Relaxed structures: LuScTa2O8

In LuScTa2O8, one Ta atom in 4 (site 1 of 2) was replaced by Nb or Mo. All runs used one cell of 24 atoms, in which the atoms and the lattice relaxed.

LuScTa2O8 (P2), relaxed in PBE (Quantum ESPRESSO):
{"group": "P2", "cell": {"a": 4.902, "b": 5.753, "c": 5.181, "beta": 92.12}, "sites": [["Lu", "1d", 0.5, 0.3144, 0.5], ["O", "2e", 0.2081, 0.1019, 0.6913], ["O", "2e", 0.2223, 0.8941, 0.192], ["O", "2e", 0.2615, 0.3865, 0.1452], ["O", "2e", 0.2632, 0.6195, 0.6571], ["Sc", "1c", 0.5, 0.683, 0], ["Ta", "1a", 0, 0.177, 0], ["Ta", "1b", 0, 0.8216, 0.5]]}

Nb substituting for Ta (site 1 of 2) in LuScTa2O8 (P2), 1 in 4, relaxed in PBE (Quantum ESPRESSO):
24
Lattice="-4.7157 0 -5.1774 5.0933 0 -5.1675 4.9045 -5.7547 0.0049" pbc="T T T"
O 1.441 -0.616 -9.34
O 4.204 -5.175 -8.752
Lu 2.735 -3.947 -7.756
Ta 0.289 -1.031 -7.763
O 1.542 -2.196 -6.939
O 1.266 -5.175 -6.761
O 6.172 -5.17 -6.766
O -0.865 -0.608 -6.166
O 4.03 -0.616 -6.172
O 3.836 -3.533 -5.918
Nb 0.189 -4.708 -5.172
Ta 5.093 -4.737 -5.168
Sc -2.273 -1.809 -5.173
Sc 2.651 -1.809 -5.172
O 1.442 -3.528 -4.416
O 6.351 -3.533 -4.417
O 1.243 -0.608 -4.179
O 4.015 -5.17 -3.569
O -1.164 -2.196 -3.406
O 3.739 -2.192 -3.395
Lu 2.547 -3.949 -2.584
Ta 0.089 -1.031 -2.582
O 1.354 -2.192 -1.772
O 3.651 -3.528 -0.752

Mo substituting for Ta (site 1 of 2) in LuScTa2O8 (P2), 1 in 4, spin-polarized, relaxed in PBE (Quantum ESPRESSO):
24
Lattice="-4.6924 -0.0086 -5.1479 5.1176 0.0161 -5.1828 4.8906 -5.7219 -0.0139" pbc="T T T"
O 1.44 -0.599 -9.322
O 4.168 -5.159 -8.785
Lu 2.735 -3.924 -7.732
Ta 0.297 -1.026 -7.733
O 1.564 -2.164 -6.916
O 6.158 -5.117 -6.779
O -0.868 -0.582 -6.165
O 4.046 -0.558 -6.171
O 3.836 -3.476 -5.909
Ta 5.087 -4.69 -5.169
Sc 2.689 -1.752 -5.171
Mo 0.22 -4.716 -5.085
Sc -2.233 -1.818 -5.132
O 1.442 -3.539 -4.444
O 6.336 -3.487 -4.417
O 1.244 -0.603 -4.169
O 3.983 -5.146 -3.602
O -1.168 -2.177 -3.351
O 3.73 -2.19 -3.39
Ta 0.105 -1.004 -2.556
Lu 2.582 -3.945 -2.519
O 1.362 -2.189 -1.77
O 5.94 -5.117 -1.608
O 3.633 -3.492 -0.702
